Relaxed structures: Sc

In pure Sc, every Sc atom was replaced by Zr or Lu. Each began in the structure of Sc, and the atoms and the lattice relaxed within its symmetry.

Zr (P63/mmc), relaxed in WC (SIESTA):
{"group": "P6_3/mmc", "cell": {"a": 3.192, "c": 5.123}, "sites": [["Zr", "2c", "1/3", "2/3", 0.25]]}
